Relaxed structures: RuCoAl2

In RuCoAl2, one Ru atom in 8 was replaced by Mn, Fe or Mo. All runs used one cell of 32 atoms, in which the atoms and the lattice relaxed.

Mn substituting for Ru in RuCoAl2 (Fm-3m), 1 in 8, spin-polarized, relaxed in PBE (Quantum ESPRESSO):
{"group": "Fm-3m", "cell": {"a": 11.738}, "sites": [["Al", "32f", 0.1249, 0.1249, 0.1249], ["Al", "32f", 0.1274, 0.1274, 0.3726], ["Co", "8c", 0.25, 0.25, 0.25], ["Co", "24e", 0, 0, 0.2561], ["Mn", "4b", 0, 0, 0.5], ["Ru", "4a", 0, 0, 0], ["Ru", "24d", 0, 0.25, 0.25]]}

Fe substituting for Ru in RuCoAl2 (Fm-3m), 1 in 8, relaxed in PBE (Quantum ESPRESSO):
{"group": "Fm-3m", "cell": {"a": 11.705}, "sites": [["Al", "32f", 0.1231, 0.1231, 0.3769], ["Al", "32f", 0.1252, 0.1252, 0.1252], ["Co", "8c", 0.25, 0.25, 0.25], ["Co", "24e", 0, 0, 0.2511], ["Fe", "4b", 0, 0, 0.5], ["Ru", "4a", 0, 0, 0], ["Ru", "24d", 0, 0.25, 0.25]]}

Mo substituting for Ru in RuCoAl2 (Fm-3m), 1 in 8, spin-polarized, relaxed in PBE (Quantum ESPRESSO):
{"group": "Fm-3m", "cell": {"a": 11.782}, "sites": [["Al", "32f", 0.1246, 0.1246, 0.1246], ["Al", "32f", 0.1288, 0.1288, 0.3712], ["Co", "8c", 0.25, 0.25, 0.25], ["Co", "24e", 0, 0, 0.2545], ["Mo", "4b", 0, 0, 0.5], ["Ru", "4a", 0, 0, 0], ["Ru", "24d", 0, 0.25, 0.25]]}
